Relaxed structures: BiSI

One point defect at a time was put into BiSI: S vacancy; I vacancy; H interstitial. The perfect cell has 24 atoms. Its lattice was held, and the atoms relaxed.

A neutral S vacancy in BiSI (Pnma), 24-atom cell, relaxed in PBE:
23
Lattice="-8.3928 0 0 0 8.8484 0 4.1964 0 -11.3575" pbc="T T T"
S -3.235 1.573 -10.961
S 0.997 1.336 -10.935
Bi -2.871 7.978 -10.168
Bi 1.354 7.902 -9.737
I 3.104 4.718 -9.263
I -1.059 4.791 -9.281
I -1.057 0.3 -7.878
I -5.282 0.187 -7.68
Bi 1.037 3.515 -7.114
Bi -3.12 3.563 -7.13
S -3.161 5.922 -6.076
S 1.044 5.896 -6.071
S -5.25 2.979 -5.409
S -1.07 3.017 -5.368
Bi -5.256 5.359 -4.338
Bi -1.066 5.409 -4.281
I 0.988 8.526 -3.456
I -3.218 8.413 -3.379
I -3.142 4.133 -2.221
I -7.369 4.222 -2.22
Bi -1.158 0.941 -1.382
Bi -5.416 0.567 -1.11
S -0.982 7.419 -0.301

A neutral I vacancy in BiSI (Pnma), 24-atom cell, relaxed in PBE:
23
Lattice="-8.3928 0 0 0 8.8484 0 4.1964 0 -11.3575" pbc="T T T"
S 1.049 1.424 -11.159
S -3.147 1.47 -10.897
Bi 1.049 7.939 -10.022
Bi -3.147 7.87 -9.923
I -1.061 4.722 -9.16
I 3.159 4.722 -9.16
I -5.269 0.322 -7.854
I -1.026 0.322 -7.854
Bi -3.147 3.406 -7.074
Bi 1.049 3.535 -7.047
S -3.147 5.815 -6.032
S 1.049 5.909 -5.954
S -5.248 2.944 -5.309
S -1.047 2.944 -5.309
Bi -5.194 5.326 -4.259
Bi -1.101 5.326 -4.259
I -3.147 8.466 -3.487
I -7.344 4.126 -2.127
I -3.147 4.099 -2.146
Bi -5.389 0.956 -1.373
Bi -0.906 0.956 -1.373
S -5.32 7.399 -0.372
S -0.975 7.399 -0.372
